Monoclinic MoCo2NiSi5 from first principles

The starting structure is that of CoSi2 (Fm-3m), with 1/3 of the Co replaced by Ni and 1/6 of the Si replaced by Mo in one ordered arrangement.

Method
We optimised the atoms and lattice with plane-wave r2SCAN in VASP, keeping the symmetry. For comparison we relaxed it with PBEsol (VASP) and the machine-learned potential MACE-MPA-0.

Computing times, on virtual CPUs of a shared Intel Xeon server
Method | k-points | One run
r2SCAN (VASP) | 8×8×8 | not given
r2SCAN (GPAW) | 8×8×8 | 10 min on 8 CPUs
PBEsol (VASP) | 8×8×8 | not given
OFR2 (VASP) | 8×8×8 | not given
HSE06 (VASP) | 8×8×8 | not given
MACE-MPA-0 | n/a | under 1 s on 1 CPU
One run is the wall time to compute the 9-atom cell from scratch, at fixed geometry with those k-points, plus any analysis of its bands, orbitals and charges, which differs between methods. HSE06 (VASP) takes its exact exchange from every second k-point along each axis.

The properties listed below are for a state with no moment on Co or Ni. The density of states is a broadened average over interpolated bands, and can be 20% or more from the value at the Fermi level itself.

Structure
The crystal is monoclinic (Cm). Its primitive cell in extended XYZ format, in Å:
9
Lattice="2.7072 -1.9012 5.7632 2.7072 1.9012 5.7632 -5.4142 0 -0.0003" pbc="T T T"
Si -1.335 0 5.747
Si -4.105 0 1.926
Si -1.344 0 1.968
Si 1.364 0 9.61
Si 4.049 0 9.576
Co 0.003 0 11.521
Co 0.002 0 3.835
Ni -0.016 0 7.705
Mo 1.382 0 5.745

Properties
Method | Formation energy (eV/atom) | Volume per atom (Å³) | Bulk modulus (GPa) | Density of states at E_F (states/eV per atom)
r2SCAN | −0.353 | 13.18 | n/a | 0.09
PBEsol | −0.473 | 13.13 | n/a | 0.16
MACE-MPA-0 | −0.340 | 13.67 | 177 | n/a

It has no band gap in r2SCAN, and the states at the Fermi level are mainly Co d and Mo d. The tight-binding model GFN1-xTB disagrees on the volume per atom, giving 14.86 Å³.

Stability
At 0 K, MACE-MPA-0 finds no imaginary vibration in a supercell of 72 atoms.